Relaxed structures: Gd2O3

In Gd2O3, every Gd atom was replaced by Ga or Y. Each began in the structure of Gd2O3, and the atoms and the lattice relaxed within its symmetry.

Ga2O3 (P-3m1), unstable to distortion according to a learned potential, relaxed in PBEsol (VASP):
{"group": "P-3m1", "cell": {"a": 2.999, "c": 6.89}, "sites": [["Ga", "2d", "1/3", "2/3", 0.2029], ["O", "1a", 0, 0, 0], ["O", "2d", "1/3", "2/3", 0.6918]]}
